Relaxed structures: WS2

In a sheet of WS2, a fraction x of the S atoms was replaced by Se. Every composition used one cell of 9 atoms with 6 of these sites, and the atoms and the in-plane lattice relaxed.

A sheet of WS2, relaxed in SCAN (VASP):
9
Lattice="-4.7435 2.7387 0 0 -5.4773 0 0 0 16.1555" pbc="T T F"
S 0 -3.652 6.526
S -1.581 -0.913 6.526
S -3.162 1.826 6.526
W -3.162 -1.826 8.078
W 0 -1.826 8.078
W -1.581 0.913 8.078
S 0 -3.652 9.63
S -1.581 -0.913 9.63
S -3.162 1.826 9.63

A sheet of WS2, relaxed in optB88-vdW (CP2K):
9
Lattice="-4.781 2.7603 0 0 -5.5207 0 0 0 16.1555" pbc="T T F"
S 0 -3.68 6.501
S -1.594 -0.92 6.501
S -3.187 1.84 6.501
W -3.187 -1.84 8.078
W 0 -1.84 8.078
W -1.594 0.92 8.078
S 0 -3.68 9.654
S -1.594 -0.92 9.654
S -3.187 1.84 9.654

A sheet of W3SeS5, relaxed in r2SCAN (VASP):
9
Lattice="-4.8047 2.774 0 0 -5.5479 0 0 0 16.1847" pbc="T T F"
Se 0 -3.699 6.392
S -1.602 -0.925 6.562
S -3.203 1.849 6.562
W -3.188 -1.858 8.111
W 0 -1.832 8.111
W -1.617 0.916 8.111
S 0 -3.699 9.637
S -1.602 -0.925 9.672
S -3.203 1.849 9.672

A sheet of W3SeS5, relaxed in rev-vdW-DF2 (VASP):
9
Lattice="-4.777 2.758 0 0 -5.516 0 0 0 16.1847" pbc="T T F"
Se 0 -3.677 6.372
S -1.592 -0.919 6.545
S -3.185 1.839 6.545
W -3.171 -1.846 8.112
W 0 -1.823 8.112
W -1.606 0.912 8.112
S 0 -3.677 9.658
S -1.592 -0.919 9.689
S -3.185 1.839 9.689

A sheet of W3SeS5, relaxed in SCAN (VASP):
9
Lattice="-4.7699 2.7539 0 0 -5.5079 0 0 0 16.1847" pbc="T T F"
Se 0 -3.672 6.404
S -1.59 -0.918 6.564
S -3.18 1.836 6.564
W -3.165 -1.845 8.111
W 0 -1.819 8.111
W -1.605 0.909 8.111
S 0 -3.672 9.633
S -1.59 -0.918 9.667
S -3.18 1.836 9.667

A sheet of W3SeS5, relaxed in optB88-vdW (CP2K):
9
Lattice="-4.815 2.7799 0 0 -5.5599 0 0 0 16.1847" pbc="T T F"
Se 0 -3.707 6.363
S -1.605 -0.927 6.549
S -3.21 1.853 6.549
W -3.195 -1.862 8.112
W 0 -1.836 8.112
W -1.62 0.918 8.112
S 0 -3.707 9.653
S -1.605 -0.927 9.69
S -3.21 1.853 9.69

A sheet of W3Se4S2, relaxed in r2SCAN (VASP):
9
Lattice="-4.9025 2.8305 0 0 -5.6609 0 0 0 16.2761" pbc="T T F"
Se -1.634 -0.943 6.425
Se 0 -3.774 6.468
S -3.268 1.887 6.633
W -3.247 -1.899 8.138
W 0 -1.863 8.138
W -1.655 0.931 8.138
S -1.634 -0.943 9.643
Se 0 -3.774 9.808
Se -3.268 1.887 9.851

A sheet of W3Se4S2, relaxed in PBEsol (GPAW):
9
Lattice="-4.8375 2.7929 0 0 -5.5859 0 0 0 16.2761" pbc="T T F"
Se -1.612 -0.931 6.418
Se 0 -3.724 6.455
S -3.225 1.862 6.621
W -3.207 -1.872 8.138
W 0 -1.842 8.138
W -1.63 0.921 8.138
S -1.612 -0.931 9.655
Se 0 -3.724 9.821
Se -3.225 1.862 9.858

A sheet of W3Se4S2, relaxed in rev-vdW-DF2 (VASP):
9
Lattice="-4.8726 2.8132 0 0 -5.6264 0 0 0 16.2761" pbc="T T F"
Se 0 -3.751 6.445
Se -1.624 -0.938 6.406
S -3.248 1.875 6.613
W -3.23 -1.886 8.138
W 0 -1.854 8.138
W -1.643 0.927 8.138
S -1.624 -0.938 9.663
Se 0 -3.751 9.831
Se -3.248 1.875 9.87

A sheet of W3Se4S2, relaxed in SCAN (VASP):
9
Lattice="-4.8632 2.8078 0 0 -5.6156 0 0 0 16.2761" pbc="T T F"
Se -1.621 -0.936 6.433
Se 0 -3.744 6.477
S -3.242 1.872 6.634
W -3.221 -1.884 8.138
W 0 -1.848 8.138
W -1.642 0.924 8.138
S -1.621 -0.936 9.642
Se 0 -3.744 9.799
Se -3.242 1.872 9.843

A sheet of W3Se4S2, relaxed in optB88-vdW (CP2K):
9
Lattice="-4.9241 2.8429 0 0 -5.6858 0 0 0 16.2761" pbc="T T F"
Se 0 -3.791 6.443
Se -1.641 -0.948 6.396
S -3.283 1.895 6.623
W -3.261 -1.908 8.138
W 0 -1.87 8.138
W -1.663 0.935 8.138
S -1.641 -0.948 9.653
Se 0 -3.791 9.833
Se -3.283 1.895 9.88

A sheet of W3Se5S, relaxed in r2SCAN (VASP):
9
Lattice="-4.9388 2.8514 0 0 -5.7029 0 0 0 16.3066" pbc="T T F"
Se 0 -3.802 6.513
Se -1.646 -0.95 6.513
Se -3.293 1.901 6.468
W -3.293 -1.926 8.172
W -4.917 0.963 8.172
W -1.668 0.963 8.172
S -3.293 1.901 9.68
Se 0 -3.802 9.844
Se -1.646 -0.95 9.844

A sheet of W3Se5S, relaxed in rev-vdW-DF2 (VASP):
9
Lattice="-4.9083 2.8338 0 0 -5.6676 0 0 0 16.3066" pbc="T T F"
Se -3.272 1.889 6.449
Se 0 -3.778 6.49
Se -1.636 -0.945 6.49
W -3.272 -1.912 8.173
W -4.889 0.956 8.173
W -1.656 0.956 8.173
S -3.272 1.889 9.698
Se 0 -3.778 9.867
Se -1.636 -0.945 9.867

A sheet of W3Se5S, relaxed in SCAN (VASP):
9
Lattice="-4.8989 2.8284 0 0 -5.6568 0 0 0 16.3066" pbc="T T F"
Se 0 -3.771 6.52
Se -1.633 -0.943 6.52
Se -3.266 1.886 6.477
W -3.266 -1.908 8.172
W -4.879 0.954 8.172
W -1.653 0.954 8.172
S -3.266 1.886 9.672
Se 0 -3.771 9.837
Se -1.633 -0.943 9.837

A sheet of W3Se5S, relaxed in optB88-vdW (CP2K):
9
Lattice="-4.9653 2.8667 0 0 -5.7335 0 0 0 16.3066" pbc="T T F"
Se -3.31 1.911 6.442
Se 0 -3.822 6.491
Se -1.655 -0.956 6.491
W -3.31 -1.938 8.174
W -4.942 0.969 8.174
W -1.678 0.969 8.174
S -3.31 1.911 9.691
Se 0 -3.822 9.871
Se -1.655 -0.956 9.871

A sheet of WSe2, relaxed in SCAN (VASP):
9
Lattice="-4.9314 2.8472 0 0 -5.6943 0 0 0 16.3371" pbc="T T F"
Se 0 -3.796 6.512
Se -1.644 -0.949 6.512
Se -3.288 1.898 6.512
W -3.288 -1.898 8.169
W 0 -1.898 8.169
W -1.644 0.949 8.169
Se 0 -3.796 9.825
Se -1.644 -0.949 9.825
Se -3.288 1.898 9.825

A sheet of WSe2, relaxed in optB88-vdW (CP2K):
9
Lattice="-5.0052 2.8898 0 0 -5.7796 0 0 0 16.3371" pbc="T T F"
Se 0 -3.853 6.482
Se -1.668 -0.963 6.482
Se -3.337 1.927 6.482
W -3.337 -1.927 8.169
W 0 -1.927 8.169
W -1.668 0.963 8.169
Se 0 -3.853 9.855
Se -1.668 -0.963 9.855
Se -3.337 1.927 9.855
